Relaxed structures: Nb3WO8

In Nb3WO8, every Nb atom was replaced by V, Mo or Ta. Each began in the structure of Nb3WO8, and the atoms and the lattice relaxed within its symmetry.

Mo3WO8 (P2/m), held on the lattice of Nb3WO8, relaxed in PBEsol (VASP):
{"group": "P2/m", "cell": {"a": 4.942, "b": 2.817, "c": 9.9, "beta": 90.23}, "sites": [["Mo", "1c", 0, 0, 0.5], ["Mo", "2n", 0.4967, 0.5, 0.2528], ["O", "2m", 0.2813, 0, 0.141], ["O", "2m", 0.285, 0, 0.6422], ["O", "2n", 0.2131, 0.5, 0.8941], ["O", "2n", 0.2149, 0.5, 0.392], ["W", "1a", 0, 0, 0]]}
